Relaxed structures: TaNbCN

In TaNbCN, every Nb atom was replaced by Ti, Mo or W. Each began in the structure of TaNbCN, and the atoms and the lattice relaxed within its symmetry.

TaNbCN (Pmn21), relaxed in PBEsol:
{"group": "Pmn2_1", "cell": {"a": 3.009, "b": 5.444, "c": 5.213}, "sites": [["C", "2a", 0, 0.2492, 0.9997], ["N", "2a", 0, 0.7516, 0.0004], ["Nb", "2a", 0, 0.5049, 0.6666], ["Ta", "2a", 0, 0.9956, 0.3333]]}

TaTiCN (Pmn21), relaxed in PBEsol:
{"group": "Pmn2_1", "cell": {"a": 3.004, "b": 5.211, "c": 5.206}, "sites": [["C", "2a", 0, 0.2566, 0.0001], ["N", "2a", 0, 0.7483, 0.9999], ["Ta", "2a", 0, 0.9958, 0.3331], ["Ti", "2a", 0, 0.5048, 0.667]]}

TaMoCN (Pmn21), relaxed in PBEsol:
{"group": "Pmn2_1", "cell": {"a": 2.941, "b": 5.486, "c": 5.087}, "sites": [["C", "2a", 0, 0.2607, 0.0017], ["Mo", "2a", 0, 0.5014, 0.6653], ["N", "2a", 0, 0.746, 0.9988], ["Ta", "2a", 0, 0.9968, 0.3342]]}

TaWCN (Pmn21), relaxed in r2SCAN:
{"group": "Pmn2_1", "cell": {"a": 2.942, "b": 5.597, "c": 5.085}, "sites": [["C", "2a", 0, 0.2617, 0.0015], ["N", "2a", 0, 0.7408, 0.9984], ["Ta", "2a", 0, 0.9961, 0.3348], ["W", "2a", 0, 0.503, 0.6654]]}

TaWCN (Pmn21), relaxed in PBEsol:
{"group": "Pmn2_1", "cell": {"a": 2.936, "b": 5.54, "c": 5.075}, "sites": [["C", "2a", 0, 0.2607, 0.0016], ["N", "2a", 0, 0.742, 0.9984], ["Ta", "2a", 0, 0.9967, 0.3344], ["W", "2a", 0, 0.5021, 0.6656]]}

TaMoCN (Pmn21), held on the lattice of TaNbCN, relaxed in r2SCAN:
{"group": "Pmn2_1", "cell": {"a": 3.023, "b": 5.488, "c": 5.238}, "sites": [["C", "2a", 0, 0.2607, 0.0018], ["Mo", "2a", 0, 0.5027, 0.6644], ["N", "2a", 0, 0.7484, 0.9992], ["Ta", "2a", 0, 0.9952, 0.3346]]}

TaMoCN (Pmn21), held on the lattice of TaNbCN, relaxed in PBEsol:
{"group": "Pmn2_1", "cell": {"a": 3.009, "b": 5.444, "c": 5.213}, "sites": [["C", "2a", 0, 0.2602, 0.0018], ["Mo", "2a", 0, 0.5015, 0.665], ["N", "2a", 0, 0.7487, 0.9992], ["Ta", "2a", 0, 0.996, 0.334]]}
